Relaxed structures: YRh4B4

In YRh4B4, one B atom in 16 was replaced by C, S or Ga. All runs used one cell of 36 atoms, in which the atoms and the lattice relaxed.

YRh4B4 (P42/nmc), relaxed in r2SCAN:
{"group": "P4_2/nmc", "origin": 2, "cell": {"a": 5.309, "c": 7.415}, "sites": [["B", "8g", 0.0799, 0.25, 0.0999], ["Rh", "8g", 0.0016, 0.75, 0.6046], ["Y", "2a", 0.25, 0.75, 0.25]]}

YRh4B4 (P42/nmc), relaxed in PBEsol:
{"group": "P4_2/nmc", "origin": 2, "cell": {"a": 5.283, "c": 7.368}, "sites": [["B", "8g", 0.0795, 0.25, 0.0996], ["Rh", "8g", 0.0014, 0.75, 0.6052], ["Y", "2a", 0.25, 0.75, 0.25]]}

YRh4B4 (P42/nmc), relaxed in HSE06:
{"group": "P4_2/nmc", "origin": 2, "cell": {"a": 5.286, "c": 7.381}, "sites": [["B", "8g", 0.0781, 0.25, 0.0995], ["Rh", "8g", 0.0014, 0.75, 0.6037], ["Y", "2a", 0.25, 0.75, 0.25]]}

C substituting for B in YRh4B4 (P42/nmc), 1 in 16, relaxed in r2SCAN:
36
Lattice="-5.3043 5.2908 -0.0175 -5.3043 -5.2908 0.0175 5.3043 -0.0246 7.4306" pbc="T T T"
Y -2.652 -2.645 0.015
Y -2.652 2.638 -0.008
Rh -5.314 -3.975 1.082
Rh -5.301 -1.313 1.083
B -8.864 0.005 1.142
B -7.049 0.005 1.142
B -3.553 -0.017 1.093
B -1.752 -0.017 1.093
Rh -5.294 1.315 1.065
Rh -5.307 3.978 1.066
B -4.398 -2.64 2.608
B -0.906 -2.64 2.608
Rh -2.652 -1.314 2.623
Rh -2.652 1.339 2.575
B -4.407 2.646 2.589
B -0.898 2.646 2.589
Rh -2.652 3.965 2.642
Rh -2.652 -3.958 2.67
Y -5.31 0.002 3.722
Y 0.006 0.002 3.722
B -2.652 0.753 4.74
B -2.652 -4.383 4.84
Rh -3.966 -2.616 4.837
Rh -1.339 -2.616 4.837
Rh -3.971 2.597 4.783
Rh -1.334 2.597 4.783
B -2.652 4.358 4.813
C -2.652 -0.813 4.861
B 0.016 -3.592 6.306
B 0.029 -1.785 6.338
Rh 1.323 -0.025 6.331
Rh 3.981 -0.025 6.331
B -0.016 1.699 6.289
B -0.029 3.506 6.32
Rh -3.984 -0.047 6.396
Rh -1.32 -0.047 6.396

C substituting for B in YRh4B4 (P42/nmc), 1 in 16, relaxed in PBEsol:
36
Lattice="-5.2783 5.2639 -0.019 -5.2783 -5.2639 0.019 5.2783 -0.0267 7.3807" pbc="T T T"
Y -2.639 -2.633 0.018
Y -2.639 2.622 -0.008
Rh -5.286 -3.954 1.07
Rh -5.279 -1.307 1.075
B -8.82 0.006 1.132
B -7.015 0.006 1.132
B -3.537 -0.021 1.091
B -1.741 -0.021 1.091
Rh -5.27 1.31 1.051
Rh -5.277 3.957 1.056
B -4.374 -2.629 2.591
B -0.904 -2.629 2.591
Rh -2.639 -1.303 2.631
Rh -2.639 1.331 2.566
B -4.383 2.632 2.57
B -0.895 2.632 2.57
Rh -2.639 3.945 2.624
Rh -2.639 -3.939 2.657
Y -5.29 0.003 3.694
Y 0.012 0.003 3.694
B -2.639 0.756 4.709
Rh -3.951 2.581 4.745
Rh -1.327 2.581 4.745
B -2.639 -4.355 4.817
Rh -3.946 -2.589 4.796
Rh -1.332 -2.589 4.796
C -2.639 -0.828 4.828
B -2.639 4.338 4.781
B -0.013 1.685 6.242
B 0.013 -3.579 6.261
B 0.034 -1.78 6.297
Rh -3.963 -0.056 6.343
Rh -1.315 -0.056 6.343
Rh 1.318 -0.028 6.297
Rh 3.96 -0.028 6.297
B -0.034 3.483 6.278

C substituting for B in YRh4B4 (P42/nmc), 1 in 16, relaxed in HSE06:
36
Lattice="-5.2808 5.2681 -0.0199 -5.2808 -5.2681 0.0199 5.2808 -0.028 7.3969" pbc="T T T"
Y -2.64 -2.637 0.015
Rh -5.302 -3.961 1.081
Rh -5.277 -1.309 1.084
B -8.839 0.01 1.146
B -7.003 0.01 1.146
B -3.543 -0.025 1.089
B -1.738 -0.025 1.089
Rh -5.26 1.307 1.061
Rh -5.285 3.959 1.064
B -4.368 -2.632 2.592
B -0.913 -2.632 2.592
Rh -2.64 -1.312 2.6
Rh -2.64 1.332 2.553
B -4.379 2.633 2.574
B -0.902 2.633 2.574
Rh -2.64 3.948 2.621
Rh -2.64 -3.943 2.656
Y -5.279 0.001 3.706
Y -0.002 0.001 3.706
B -2.64 0.744 4.719
B -2.64 -4.346 4.822
Rh -3.949 -2.608 4.828
Rh -1.332 -2.608 4.828
Rh -3.953 2.594 4.767
Rh -1.328 2.594 4.767
B -2.64 4.33 4.783
C -2.64 -0.808 4.854
B 0.026 -3.593 6.273
B 0.037 -1.772 6.307
Rh 1.317 -0.021 6.284
Rh 3.964 -0.021 6.284
B -0.026 1.675 6.254
B -0.037 3.496 6.287
Rh -3.966 -0.058 6.374
Rh -1.314 -0.058 6.374
Y 2.64 2.6 7.385

S substituting for B in YRh4B4 (P42/nmc), 1 in 16, relaxed in r2SCAN:
36
Lattice="-5.3213 5.3633 0.0165 -5.3213 -5.3633 -0.0165 5.3213 0.0231 7.468" pbc="T T T"
Y -7.982 -2.668 -0.008
Y -2.661 -2.628 0.001
Rh -5.329 -4.031 1.078
Rh -5.318 -1.336 1.06
B -3.565 0.026 1.065
B -1.757 0.026 1.065
Rh -5.314 1.332 1.095
Rh -5.325 4.027 1.076
B -8.904 -0.002 1.165
B -7.06 -0.002 1.165
Rh -2.661 -1.32 2.518
Rh -2.661 -4.012 2.623
B -4.423 -2.683 2.577
B -0.898 -2.683 2.577
Rh -2.661 1.368 2.591
B -4.41 2.688 2.614
B -0.911 2.688 2.614
Rh -2.661 4.026 2.663
Y -5.317 -0.013 3.722
Y -0.004 -0.013 3.722
B -2.661 -4.549 4.777
Rh -4.026 -2.873 4.808
Rh -1.296 -2.873 4.808
Rh -3.997 2.724 4.829
Rh -1.324 2.724 4.829
S -2.661 -0.881 4.874
B -2.661 4.404 4.89
B -2.661 1.094 4.976
B 0.003 -1.735 6.343
B -0.032 -3.537 6.373
Rh 1.317 0.014 6.363
Rh 4.004 0.014 6.363
B 0.032 1.826 6.389
B -0.003 3.629 6.36
Rh -3.997 0.13 6.488
Rh -1.324 0.13 6.488

S substituting for B in YRh4B4 (P42/nmc), 1 in 16, relaxed in PBEsol:
36
Lattice="-5.2937 5.3351 0.0201 -5.2937 -5.3351 -0.0201 5.2937 0.0282 7.413" pbc="T T T"
Y -7.941 -2.653 -0.006
Y -2.647 -2.612 -0.007
Rh -5.29 -1.331 1.048
Rh -5.3 -4.008 1.065
B -3.548 0.024 1.068
B -1.746 0.024 1.068
Rh -5.288 1.327 1.085
Rh -5.298 4.004 1.068
B -8.858 -0.003 1.156
B -7.023 -0.003 1.156
Rh -2.647 -1.316 2.524
Rh -2.647 -3.993 2.601
B -4.398 -2.669 2.556
B -0.896 -2.669 2.556
Rh -2.647 1.354 2.597
B -4.384 2.675 2.593
B -0.91 2.675 2.593
Rh -2.647 4.006 2.656
Y -5.292 -0.015 3.696
Y -0.001 -0.015 3.696
B -2.647 -4.519 4.739
Rh -4.001 -2.839 4.761
Rh -1.293 -2.839 4.761
S -2.647 -0.896 4.846
Rh -3.979 2.707 4.787
Rh -1.315 2.707 4.787
B -2.647 1.078 4.918
B -2.647 4.383 4.865
B -0.024 -3.506 6.325
B -0.001 -1.708 6.284
Rh 1.313 0.034 6.322
Rh 3.981 0.034 6.322
B 0.024 1.829 6.345
B 0 3.627 6.304
Rh -3.976 0.125 6.432
Rh -1.318 0.125 6.432

S substituting for B in YRh4B4 (P42/nmc), 1 in 16, relaxed in HSE06:
36
Lattice="-5.2998 5.3361 0.0133 -5.2998 -5.3361 -0.0133 5.2998 0.0187 7.433" pbc="T T T"
Y -2.65 -2.618 0.014
Rh -5.307 -4.012 1.07
Rh -5.291 -1.328 1.059
B -3.558 0.03 1.06
B -1.742 0.03 1.06
Rh -5.293 1.324 1.084
Rh -5.309 4.008 1.072
B -8.879 0 1.171
B -7.02 0 1.171
Rh -2.65 -1.301 2.504
Rh -2.65 -3.992 2.623
B -4.398 -2.668 2.558
B -0.902 -2.668 2.558
Rh -2.65 1.368 2.566
B -4.389 2.673 2.601
B -0.911 2.673 2.601
Rh -2.65 4.006 2.642
Y -5.293 -0.011 3.705
Y -0.007 -0.011 3.705
B -2.65 -4.513 4.762
Rh -4.014 -2.855 4.801
Rh -1.286 -2.855 4.801
Rh -3.975 2.71 4.825
Rh -1.324 2.71 4.825
S -2.65 -0.878 4.854
B -2.65 1.076 4.938
B -2.65 4.369 4.861
B -0.039 -3.543 6.337
B -0.01 -1.726 6.312
Rh 1.311 -0.003 6.316
Rh 3.989 -0.003 6.316
B 0.01 3.61 6.326
B 0.039 1.793 6.351
Rh -3.98 0.121 6.455
Rh -1.32 0.121 6.455
Y -2.65 -2.633 7.423

Ga substituting for B in YRh4B4 (P42/nmc), 1 in 16, relaxed in r2SCAN:
36
Lattice="-5.329 5.3846 0.0739 -5.329 -5.3846 -0.0739 5.329 0.1031 7.4657" pbc="T T T"
Y -2.665 -2.62 -0.036
Y -2.665 2.671 0.048
Rh -5.328 -1.345 1.039
Rh -5.368 -4.045 1.066
B -8.92 0.004 1.124
B -7.067 0.004 1.124
B -3.568 0.044 1.104
B -1.761 0.044 1.104
Rh -5.29 1.34 1.14
Rh -5.33 4.04 1.113
Rh -2.665 -4.046 2.547
B -4.43 -2.694 2.542
B -0.899 -2.694 2.542
Rh -2.665 -1.391 2.467
Rh -2.665 1.344 2.737
B -4.411 2.7 2.672
B -0.918 2.7 2.672
Rh -2.665 4.021 2.664
Y -5.37 -0.025 3.687
Y 0.041 -0.025 3.687
Rh -4.039 -2.895 4.708
Rh -1.29 -2.895 4.708
B -2.665 -4.512 4.757
Ga -2.665 -0.881 4.821
Rh -4.003 2.823 4.882
Rh -1.326 2.823 4.882
B -2.665 4.492 4.94
B -2.665 1.231 5.086
B -0.157 -1.59 6.236
B 0.157 3.795 6.31
B -0.073 -3.404 6.375
Rh 1.309 0.073 6.366
Rh 4.02 0.073 6.366
B 0.073 1.98 6.449
Rh -4.03 0.305 6.494
Rh -1.299 0.305 6.494

Ga substituting for B in YRh4B4 (P42/nmc), 1 in 16, relaxed in PBEsol:
36
Lattice="-5.3029 5.3579 0.0714 -5.3029 -5.3579 -0.0714 5.3029 0.0998 7.4175" pbc="T T T"
Y -2.651 2.658 0.046
Rh -5.303 -1.343 1.021
Rh -5.337 -4.027 1.06
B -8.877 -0.002 1.124
B -7.032 -0.002 1.124
B -3.553 0.043 1.095
B -1.75 0.043 1.095
Rh -5.269 1.331 1.132
Rh -5.303 4.015 1.092
Rh -2.651 -1.385 2.45
Rh -2.651 -4.027 2.541
B -4.406 -2.68 2.525
B -0.897 -2.68 2.525
Rh -2.651 1.334 2.72
B -4.389 2.686 2.653
B -0.914 2.686 2.653
Rh -2.651 4.002 2.66
Y -5.339 -0.028 3.666
Y 0.036 -0.028 3.666
B -2.651 -4.493 4.725
Rh -4.021 -2.884 4.676
Rh -1.282 -2.884 4.676
Ga -2.651 -0.882 4.794
Rh -3.987 2.804 4.846
Rh -1.316 2.804 4.846
B -2.651 4.463 4.907
B -2.651 1.22 5.046
B -0.166 -1.575 6.185
B -0.074 -3.384 6.345
Rh 1.303 0.075 6.328
Rh 4 0.075 6.328
B 0.166 3.783 6.257
B 0.074 1.974 6.416
Rh -4.01 0.308 6.455
Rh -1.293 0.308 6.455
Y 2.651 -2.509 7.379

Ga substituting for B in YRh4B4 (P42/nmc), 1 in 16, relaxed in HSE06:
36
Lattice="-5.3037 5.3663 0.0753 -5.3037 -5.3663 -0.0753 5.3037 0.1052 7.4314" pbc="T T T"
Y -2.652 -2.614 -0.029
Y -2.652 2.654 0.045
Rh -5.305 -1.342 1.044
Rh -5.344 -4.03 1.072
B -8.891 0.007 1.113
B -7.02 0.007 1.113
B -3.563 0.044 1.097
B -1.741 0.044 1.097
Rh -5.263 1.336 1.147
Rh -5.302 4.024 1.119
Rh -2.652 -4.031 2.531
B -4.395 -2.676 2.528
B -0.908 -2.676 2.528
Rh -2.652 -1.376 2.45
Rh -2.652 4.007 2.64
Rh -2.652 1.348 2.702
B -4.38 2.69 2.666
B -0.924 2.69 2.666
Y -5.343 -0.028 3.671
Y 0.04 -0.028 3.671
B -2.652 -4.485 4.749
Rh -4.029 -2.895 4.683
Rh -1.275 -2.895 4.683
Ga -2.652 -0.891 4.81
Rh -3.978 2.816 4.866
Rh -1.326 2.816 4.866
B -2.652 4.47 4.929
B -2.652 1.24 5.073
B -0.177 -1.573 6.196
B -0.079 -3.397 6.342
Rh 1.301 0.066 6.33
Rh 4.002 0.066 6.33
B 0.177 3.793 6.271
B 0.079 1.969 6.418
Rh -4.012 0.321 6.46
Rh -1.292 0.321 6.46
